Relaxed structures: Pb4MgS3Se2

Shear strain was applied to Pb4MgS3Se2 between [100] and [001]. The strain is the decrease of the right angle between them, in hundredths of a radian. Only the atoms relaxed in the strained cells.

Pb4MgS3Se2 (I4mm), +1.5% shear strain between [100] and [001], relaxed in HSE06 (VASP) (doubtful: the cells may differ in a second way, such as a distortion that only some of them made, so their differences needn't come from the stated change):
{"group": "Cm", "cell": {"a": 29.949, "b": 4.207, "c": 4.207, "beta": 97.21}, "sites": [["Mg", "2a", 0.103, 0.5, 0.6437], ["Pb", "2a", 0.0032, 0, 0.0003], ["Pb", "2a", 0.1957, 0, 0.2064], ["Pb", "2a", 0.3008, 0.5, 0.8099], ["Pb", "2a", 0.3981, 0, 0.4041], ["S", "2a", 0.1876, 0.5, 0.6576], ["S", "2a", 0.3039, 0, 0.3199], ["S", "2a", 0.395, 0.5, 0.8977], ["Se", "2a", 0.0123, 0.5, 0.5012], ["Se", "2a", 0.1003, 0, 0.0592]]}

Pb4MgS3Se2 (I4mm), +1.5% shear strain between [100] and [001], relaxed in PBEsol (VASP):
{"group": "Cm", "cell": {"a": 29.494, "b": 4.167, "c": 4.167, "beta": 97.26}, "sites": [["Mg", "2a", 0.1033, 0.5, 0.6077], ["Pb", "2a", 0.0009, 0, 0.004], ["Pb", "2a", 0.1978, 0, 0.1954], ["Pb", "2a", 0.2991, 0.5, 0.8005], ["Pb", "2a", 0.3992, 0, 0.3989], ["S", "2a", 0.1907, 0.5, 0.6826], ["S", "2a", 0.3022, 0, 0.3069], ["S", "2a", 0.3964, 0.5, 0.893], ["Se", "2a", 0.0102, 0.5, 0.5141], ["Se", "2a", 0.1002, 0, 0.097]]}

Pb4MgS3Se2 (I4mm), +1.5% shear strain between [100] and [001], relaxed in r2SCAN (VASP) (doubtful: the cells may differ in a second way, such as a distortion that only some of them made, so their differences needn't come from the stated change):
{"group": "Cm", "cell": {"a": 29.908, "b": 4.214, "c": 4.214, "beta": 97.24}, "sites": [["Mg", "2a", 0.1031, 0.5, 0.6458], ["Pb", "2a", 0.0024, 0, 0.9993], ["Pb", "2a", 0.1965, 0, 0.2042], ["Pb", "2a", 0.3, 0.5, 0.8077], ["Pb", "2a", 0.3987, 0, 0.4035], ["S", "2a", 0.1882, 0.5, 0.6605], ["S", "2a", 0.3036, 0, 0.3184], ["S", "2a", 0.3952, 0.5, 0.8969], ["Se", "2a", 0.0121, 0.5, 0.502], ["Se", "2a", 0.1004, 0, 0.0617]]}

Pb4MgS3Se2 (I4mm), +3% shear strain between [100] and [001], relaxed in HSE06 (VASP) (doubtful: the cells may differ in a second way, such as a distortion that only some of them made, so their differences needn't come from the stated change):
{"group": "Cm", "cell": {"a": 29.889, "b": 4.207, "c": 4.207, "beta": 96.37}, "sites": [["Mg", "2a", 0.1029, 0.5, 0.6418], ["Pb", "2a", 0.0033, 0, 0.0036], ["Pb", "2a", 0.1958, 0, 0.201], ["Pb", "2a", 0.3008, 0.5, 0.8114], ["Pb", "2a", 0.3981, 0, 0.4055], ["S", "2a", 0.1874, 0.5, 0.6466], ["S", "2a", 0.304, 0, 0.3308], ["S", "2a", 0.3948, 0.5, 0.8962], ["Se", "2a", 0.0124, 0.5, 0.5064], ["Se", "2a", 0.1004, 0, 0.0566]]}

Pb4MgS3Se2 (I4mm), +3% shear strain between [100] and [001], relaxed in PBEsol (VASP):
{"group": "Cm", "cell": {"a": 29.435, "b": 4.167, "c": 4.168, "beta": 96.42}, "sites": [["Mg", "2a", 0.1033, 0.5, 0.6118], ["Pb", "2a", 0.0009, 0, 0.0077], ["Pb", "2a", 0.1978, 0, 0.1928], ["Pb", "2a", 0.2991, 0.5, 0.8017], ["Pb", "2a", 0.3992, 0, 0.3981], ["S", "2a", 0.1907, 0.5, 0.6743], ["S", "2a", 0.3022, 0, 0.3117], ["S", "2a", 0.3963, 0.5, 0.889], ["Se", "2a", 0.0103, 0.5, 0.5187], ["Se", "2a", 0.1002, 0, 0.0943]]}

Pb4MgS3Se2 (I4mm), +3% shear strain between [100] and [001], relaxed in r2SCAN (VASP) (doubtful: the cells may differ in a second way, such as a distortion that only some of them made, so their differences needn't come from the stated change):
{"group": "Cm", "cell": {"a": 29.848, "b": 4.214, "c": 4.215, "beta": 96.4}, "sites": [["Mg", "2a", 0.1031, 0.5, 0.6442], ["Pb", "2a", 0.0025, 0, 0.0031], ["Pb", "2a", 0.1966, 0, 0.1987], ["Pb", "2a", 0.3, 0.5, 0.8096], ["Pb", "2a", 0.3987, 0, 0.4048], ["S", "2a", 0.188, 0.5, 0.6493], ["S", "2a", 0.3037, 0, 0.3286], ["S", "2a", 0.395, 0.5, 0.8948], ["Se", "2a", 0.0121, 0.5, 0.5075], ["Se", "2a", 0.1004, 0, 0.0595]]}

Pb4MgS3Se2 (I4mm), +4.5% shear strain between [100] and [001], relaxed in HSE06 (VASP) (doubtful: the cells may differ in a second way, such as a distortion that only some of them made, so their differences needn't come from the stated change):
{"group": "Cm", "cell": {"a": 29.83, "b": 4.207, "c": 4.208, "beta": 95.52}, "sites": [["Mg", "2a", 0.1029, 0.5, 0.6386], ["Pb", "2a", 0.0034, 0, 0.0065], ["Pb", "2a", 0.1959, 0, 0.1932], ["Pb", "2a", 0.3007, 0.5, 0.8151], ["Pb", "2a", 0.3981, 0, 0.4082], ["S", "2a", 0.1872, 0.5, 0.6336], ["S", "2a", 0.3041, 0, 0.3443], ["S", "2a", 0.3947, 0.5, 0.8978], ["Se", "2a", 0.0124, 0.5, 0.5106], ["Se", "2a", 0.1005, 0, 0.0522]]}

Pb4MgS3Se2 (I4mm), +4.5% shear strain between [100] and [001], relaxed in PBEsol (VASP):
{"group": "Cm", "cell": {"a": 29.377, "b": 4.167, "c": 4.168, "beta": 95.57}, "sites": [["Mg", "2a", 0.1033, 0.5, 0.6177], ["Pb", "2a", 0.0009, 0, 0.0106], ["Pb", "2a", 0.1978, 0, 0.1896], ["Pb", "2a", 0.2991, 0.5, 0.804], ["Pb", "2a", 0.3992, 0, 0.3981], ["S", "2a", 0.1905, 0.5, 0.664], ["S", "2a", 0.3024, 0, 0.3183], ["S", "2a", 0.3962, 0.5, 0.886], ["Se", "2a", 0.0104, 0.5, 0.5224], ["Se", "2a", 0.1002, 0, 0.0895]]}

Pb4MgS3Se2 (I4mm), +4.5% shear strain between [100] and [001], relaxed in r2SCAN (VASP) (doubtful: the cells may differ in a second way, such as a distortion that only some of them made, so their differences needn't come from the stated change):
{"group": "Cm", "cell": {"a": 29.789, "b": 4.214, "c": 4.215, "beta": 95.55}, "sites": [["Mg", "2a", 0.103, 0.5, 0.6404], ["Pb", "2a", 0.0026, 0, 0.0062], ["Pb", "2a", 0.1967, 0, 0.1905], ["Pb", "2a", 0.2999, 0.5, 0.8144], ["Pb", "2a", 0.3987, 0, 0.408], ["S", "2a", 0.1877, 0.5, 0.6345], ["S", "2a", 0.3038, 0, 0.3432], ["S", "2a", 0.3948, 0.5, 0.897], ["Se", "2a", 0.0122, 0.5, 0.5116], ["Se", "2a", 0.1005, 0, 0.0543]]}
